Relaxed structures: SrIn2

In SrIn2, every Sr atom was replaced by Na, Ca or La. Each began in the structure of SrIn2, and the atoms and the lattice relaxed within its symmetry.

SrIn2 (P63/mmc), relaxed in PBEsol (our DFT code):
{"group": "P6_3/mmc", "cell": {"a": 4.999, "c": 7.938}, "sites": [["In", "4f", "1/3", "2/3", 0.5454], ["Sr", "2b", 0, 0, 0.25]]}

SrIn2 (P63/mmc), relaxed in LDA (VASP):
{"group": "P6_3/mmc", "cell": {"a": 4.932, "c": 7.824}, "sites": [["In", "4f", "1/3", "2/3", 0.546], ["Sr", "2b", 0, 0, 0.25]]}

SrIn2 (P63/mmc), relaxed in r2SCAN (our DFT code):
{"group": "P6_3/mmc", "cell": {"a": 5.035, "c": 8.142}, "sites": [["In", "4f", "1/3", "2/3", 0.5469], ["Sr", "2b", 0, 0, 0.25]]}

NaIn2 (P63/mmc), relaxed in LDA (VASP):
{"group": "P6_3/mmc", "cell": {"a": 4.905, "c": 7.074}, "sites": [["In", "4f", "1/3", "2/3", 0.5319], ["Na", "2b", 0, 0, 0.25]]}

NaIn2 (P63/mmc), relaxed in r2SCAN (our DFT code):
{"group": "P6_3/mmc", "cell": {"a": 4.996, "c": 7.329}, "sites": [["In", "4f", "1/3", "2/3", 0.5353], ["Na", "2b", 0, 0, 0.25]]}

LaIn2 (P63/mmc), relaxed in PBEsol (our DFT code):
{"group": "P6_3/mmc", "cell": {"a": 4.994, "c": 7.519}, "sites": [["In", "4f", "1/3", "2/3", 0.5169], ["La", "2b", 0, 0, 0.25]]}

LaIn2 (P63/mmc), relaxed in LDA (VASP):
{"group": "P6_3/mmc", "cell": {"a": 4.935, "c": 7.464}, "sites": [["In", "4f", "1/3", "2/3", 0.5163], ["La", "2b", 0, 0, 0.25]]}

LaIn2 (P63/mmc), held on the lattice of SrIn2, relaxed in PBEsol (our DFT code):
{"group": "P6_3/mmc", "cell": {"a": 4.999, "c": 7.938}, "sites": [["In", "4f", "1/3", "2/3", 0.5095], ["La", "2b", 0, 0, 0.25]]}
